Relaxed structures: LaCu2

In LaCu2, one La atom in 12 was replaced by Na or Y. All runs used one cell of 36 atoms, in which the atoms and the lattice relaxed.

Na substituting for La in LaCu2 (P6/mmm), 1 in 12, relaxed in PBEsol (Quantum ESPRESSO):
{"group": "P6/mmm", "cell": {"a": 8.512, "c": 11.237}, "sites": [["Cu", "2d", "1/3", "2/3", 0.5], ["Cu", "4h", "1/3", "2/3", 0.1638], ["Cu", "6m", 0.1664, 0.3328, 0.5], ["Cu", "12o", 0.1663, 0.3326, 0.1662], ["La", "2e", 0, 0, 0.3311], ["La", "3f", 0, 0.5, 0], ["La", "6i", 0, 0.5, 0.3335], ["Na", "1a", 0, 0, 0]]}

Y substituting for La in LaCu2 (P6/mmm), 1 in 12, relaxed in PBEsol (Quantum ESPRESSO):
{"group": "P6/mmm", "cell": {"a": 8.526, "c": 11.176}, "sites": [["Cu", "2d", "1/3", "2/3", 0.5], ["Cu", "4h", "1/3", "2/3", 0.1661], ["Cu", "6m", 0.1667, 0.3333, 0.5], ["Cu", "12o", 0.1654, 0.3309, 0.1614], ["La", "2e", 0, 0, 0.3307], ["La", "3f", 0, 0.5, 0], ["La", "6i", 0, 0.5, 0.3318], ["Y", "1a", 0, 0, 0]]}
